Computed properties of Cs2PbF2Br4 (C2/m)

This crystal was modelled from Cs2SnF2Br4 (C2/m) by replacing Sn by Pb.

HSE06: hybrid DFT (VASP), gave the structure
r2SCAN: meta-GGA DFT (VASP), relaxed for itself
SevenNet-0+D3(BJ): machine-learned potential, relaxed for itself

Computing times, on virtual CPUs of a shared Intel Xeon server
Method | k-points | One run
HSE06 (VASP) | 2×2×2 | 5.8 min on 4 CPUs
r2SCAN (VASP) | 4×4×4 | 4.7 min on 6 CPUs
LAK (VASP) | 4×4×4 | 9.1 min on 4 CPUs
SCAN+rVV10 (VASP) | 4×4×4 | 6.8 min on 8 CPUs
B3PW91 (VASP) | 2×2×2 | 1.8 min on 8 CPUs
SevenNet-0+D3(BJ) | n/a | under 1 s on 1 CPU
One run is the wall time to compute the 9-atom cell from scratch, at fixed geometry with those k-points, plus any analysis of its bands, orbitals and charges, which differs between methods. Semilocal runs correct the energies, forces and stresses of HSE06 (VASP) for a coarse k-mesh, and a single run's time leaves them out.

A machine-learned potential finds that this structure, once disturbed, distorts and gains at least 11 meV per atom. Spin-orbit coupling is left out of the properties listed below, though the crystal holds Pb. The formation energy's elemental references include the Br2 molecule. The HSE06 k-mesh is coarse, which can put its gap about 0.05 eV off.

data_Cs2PbF2Br4
_symmetry_space_group_name_H-M 'C2/m'
_symmetry_Int_Tables_number 12
_cell_length_a 13.247
_cell_length_b 7.728
_cell_length_c 7.787
_cell_angle_alpha 90
_cell_angle_beta 125.09
_cell_angle_gamma 90
loop_
_atom_site_label
_atom_site_fract_x
_atom_site_fract_y
_atom_site_fract_z
F1 0.1886 0 0.1143
Br1 0.036 0.2438 0.2734
Pb1 0 0 0
Cs1 0.751 0 0.1998

Property | Method and value
Band gap (eV) | HSE06 gives 2.39, r2SCAN gives 1.40
Formation energy (eV/atom) | HSE06 gives −1.662, r2SCAN gives −1.812, SevenNet-0+D3(BJ) gives −1.722
Volume per atom (Å³) | HSE06 gives 36.24, r2SCAN gives 34.35, SevenNet-0+D3(BJ) gives 33.30
Harmonic-mean electron mass (m_e) | r2SCAN gives 0.688

In HSE06 the gap is direct; the valence edge is mainly Br p; the conduction edge is mainly Pb s and Br p. Local-orbital vdW-DF-cx in the program SIESTA disagrees on the band gap, giving 0.61 eV.

At 0 K, SevenNet-0+D3(BJ) finds it unstable, with imaginary vibration at the zone centre (down to 28i cm⁻¹).